Computed properties of Bi2SbTe2S (P-3m1)

The starting structure is that of BiTe (Fm-3m), with 1/3 of the Bi replaced by Sb and 1/3 of the Te replaced by S in one ordered arrangement.

VASP relaxed the cell in r2SCAN, with PBE PAW potentials (S, Sb, Te, Bi_d), a 450 eV cutoff, Gaussian smearing of 0.1 eV. A copy was also relaxed with the machine-learned potential MACE-MPA-0.

Computing times, on virtual CPUs of a shared server
Method | k-points | One run
r2SCAN (VASP) | 10×10×4 | not given
r2SCAN (GPAW) | 10×10×4 | 4.1 min on 8 CPUs
MACE-MPA-0 | n/a | under 1 s on 1 CPU
One run is the wall time to compute the 6-atom cell from scratch, at fixed geometry with those k-points, plus any analysis of its bands, orbitals and charges, which differs between methods.

A machine-learned potential finds that this structure, once disturbed, distorts and gains at least 55 meV per atom. The density of states is a broadened average over interpolated bands, and can be 20% or more from the value at the Fermi level itself. The formation energy's elemental references include the S8 molecule.

The crystal is trigonal (P-3m1). Its primitive cell in fractional coordinates:
a, b, c = 4.636, 4.636, 9.55 Å; α, β, γ = 90°, 90°, 120°
S 0 0 0
Sb 0 0 0.5
Te 0.6667 0.3333 0.6743
Te 0.3333 0.6667 0.3257
Bi 0.3333 0.6667 0.8615
Bi 0.6667 0.3333 0.1385

Property | r2SCAN | MACE-MPA-0
Formation energy (eV/atom) | −0.025 | −0.096
Volume per atom (Å³) | 29.63 | 30.11
Bulk modulus (GPa) | n/a | 50
Density of states at E_F (states/eV per atom) | 0.57 | n/a
Highest phonon at Γ (cm⁻¹) | n/a | 133

It has no band gap in r2SCAN, and the states at the Fermi level are mainly Bi p and Sb p. Local-orbital LDA in the program CP2K disagrees on the highest TO phonon at Γ, giving 177 cm⁻¹.

At 0 K, local-orbital LDA in the program CP2K finds no imaginary vibration at the zone centre, though MACE-MPA-0 finds it unstable, with imaginary vibration in a supercell of 24 atoms (down to 59i cm⁻¹).